Relaxed structures: SiGe

In SiGe, one Ge atom in 27 was replaced by H, S or Se. All runs used one cell of 54 atoms, in which the atoms and the lattice relaxed.

H substituting for Ge in SiGe (F-43m), 1 in 27, relaxed in r2SCAN:
54
Lattice="0.0455 8.3172 8.3232 8.3172 0.0455 8.3232 8.3153 8.3153 0.0474" pbc="T T T"
Ge 2.77 2.766 0.041
Ge 2.766 0.044 2.757
Ge 0.048 2.762 2.757
Ge 5.587 2.818 2.811
Ge 2.822 5.583 2.811
Ge 5.642 8.342 2.755
Si 4.199 4.195 4.191
Si 6.962 6.958 4.189
Si 9.753 9.749 4.23
Ge 2.822 2.818 5.58
Ge 5.584 5.58 5.579
Ge 2.765 8.341 5.632
Ge 8.353 8.349 5.578
Ge 5.575 11.078 5.569
Si 6.963 4.191 6.958
Si 4.195 6.959 6.958
Si 9.728 6.968 6.967
Si 6.972 9.724 6.967
Si 12.523 9.736 6.99
Si 9.74 12.519 6.99
Ge 5.644 2.757 8.343
Ge 2.761 5.64 8.343
Ge 8.354 5.581 8.349
Ge 5.585 8.35 8.349
Ge 11.124 8.355 8.354
Ge 8.359 11.12 8.354
Si 6.973 6.969 9.723
Si 12.524 6.993 9.737
Si 9.74 9.736 9.735
Si 15.487 9.654 9.66
Si 6.997 12.52 9.737
Si 12.507 12.503 9.739
Si 9.658 15.483 9.66
Si 9.753 4.233 9.751
Si 4.237 9.749 9.751
Ge 5.575 5.571 11.078
Ge 8.359 8.355 11.12
Ge 11.129 11.125 11.126
Ge 8.392 13.955 11.078
Si 9.741 6.992 12.518
Si 6.996 9.737 12.518
Si 12.508 9.741 12.505
Si 9.745 12.504 12.505
Si 15.273 12.492 12.495
Si 12.496 15.269 12.495
Ge 8.347 5.555 13.827
Ge 5.559 8.343 13.827
Ge 11.128 13.888 13.892
Ge 8.39 11.078 13.955
Si 15.209 15.205 15.201
Si 12.5 12.496 15.273
Si 9.673 9.669 15.473
H 16.073 16.069 16.044
Ge 13.882 13.878 16.665

H substituting for Ge in SiGe (F-43m), 1 in 27, relaxed in PBEsol:
54
Lattice="0.0762 8.2849 8.3183 8.2849 0.0762 8.3183 8.3069 8.3069 0.0541" pbc="T T T"
Ge 2.714 0.069 2.739
Ge 0.073 2.71 2.739
Ge 5.575 2.834 2.809
Ge 2.838 5.571 2.809
Ge 8.332 5.668 2.763
Ge 5.672 8.328 2.763
Si 4.202 4.198 4.209
Si 6.949 6.945 4.227
Si 9.763 9.759 4.274
Ge 2.837 2.833 5.612
Ge 5.569 5.565 5.615
Ge 8.35 8.346 5.589
Si 6.958 4.173 6.977
Si 4.177 6.954 6.977
Si 9.715 6.97 6.982
Si 6.974 9.711 6.982
Si 12.532 9.732 7.008
Si 9.736 12.528 7.008
Ge 2.838 11.043 8.335
Ge 8.344 5.575 8.351
Ge 5.579 8.34 8.351
Ge 11.116 8.357 8.353
Ge 14.007 11.002 8.428
Ge 8.361 11.112 8.353
Ge 11.006 14.003 8.428
Si 15.632 9.498 9.624
Si 9.502 15.628 9.624
Si 6.964 6.96 9.725
Si 12.515 7.014 9.749
Si 9.738 9.734 9.738
Si 7.018 12.511 9.749
Si 12.49 12.486 9.707
Si 9.742 4.241 9.758
Si 4.245 9.739 9.758
Ge 5.558 5.554 11.051
Ge 8.353 8.349 11.105
Ge 11.127 11.123 11.116
Si 9.73 7 12.516
Si 7.004 9.726 12.516
Si 12.495 9.74 12.495
Si 9.744 12.492 12.495
Si 15.249 12.465 12.463
Si 12.469 15.245 12.463
Ge 8.327 5.543 13.783
Ge 5.547 8.323 13.783
Ge 13.873 11.121 13.879
Ge 11.125 13.869 13.879
Ge 11.055 8.407 13.95
Ge 8.41 11.051 13.95
Si 15.203 15.199 15.167
Si 12.501 12.498 15.267
Si 9.628 9.624 15.513
H 16.108 16.104 15.97
Ge 13.885 13.881 16.648

S substituting for Ge in SiGe (F-43m), 1 in 27, relaxed in r2SCAN:
{"group": "F-43m", "cell": {"a": 16.63}, "sites": [["Ge", "16e", 0.1666, 0.1666, 0.3334], ["Ge", "16e", 0.1667, 0.1667, 0.6667], ["Ge", "24f", 0, 0, 0.3335], ["Ge", "48h", 0.0007, 0.1667, 0.8333], ["S", "4a", 0, 0, 0], ["Si", "4d", 0.25, 0.25, 0.75], ["Si", "16e", 0.0833, 0.0833, 0.4167], ["Si", "16e", 0.0855, 0.0855, 0.0855], ["Si", "24g", 0.0837, 0.25, 0.25], ["Si", "48h", "1/12", "1/12", 0.7497]]}

S substituting for Ge in SiGe (F-43m), 1 in 27, relaxed in PBEsol:
{"group": "F-43m", "cell": {"a": 16.61}, "sites": [["Ge", "16e", 0.1666, 0.1666, 0.3334], ["Ge", "16e", 0.1668, 0.1668, 0.6668], ["Ge", "24f", 0, 0, 0.3335], ["Ge", "48h", 0.0008, 0.1667, 0.8333], ["S", "4a", 0, 0, 0], ["Si", "4d", 0.25, 0.25, 0.75], ["Si", "16e", 0.0833, 0.0833, 0.4167], ["Si", "16e", 0.0851, 0.0851, 0.0851], ["Si", "24g", 0.0838, 0.25, 0.25], ["Si", "48h", 0.0833, 0.0833, 0.7496]]}

Se substituting for Ge in SiGe (F-43m), 1 in 27, relaxed in r2SCAN:
{"group": "F-43m", "cell": {"a": 16.657}, "sites": [["Ge", "16e", 0.1666, 0.1666, 0.3334], ["Ge", "16e", 0.1667, 0.1667, 0.6667], ["Ge", "24f", 0, 0, 0.3335], ["Ge", "48h", 0.0008, 0.1673, 0.8327], ["Se", "4a", 0, 0, 0], ["Si", "4d", 0.25, 0.25, 0.75], ["Si", "16e", 0.0834, 0.0834, 0.4166], ["Si", "16e", 0.0883, 0.0883, 0.0883], ["Si", "24g", 0.0837, 0.25, 0.25], ["Si", "48h", 0.0833, 0.0833, 0.7496]]}

Se substituting for Ge in SiGe (F-43m), 1 in 27, relaxed in PBEsol:
{"group": "F-43m", "cell": {"a": 16.638}, "sites": [["Ge", "16e", 0.1666, 0.1666, 0.3334], ["Ge", "16e", 0.1667, 0.1667, 0.6667], ["Ge", "24f", 0, 0, 0.3336], ["Ge", "48h", 0.001, 0.1673, 0.8327], ["Se", "4a", 0, 0, 0], ["Si", "4d", 0.25, 0.25, 0.75], ["Si", "16e", 0.0833, 0.0833, 0.4167], ["Si", "16e", 0.088, 0.088, 0.088], ["Si", "24g", 0.0838, 0.25, 0.25], ["Si", "48h", 0.0833, 0.0833, 0.7495]]}
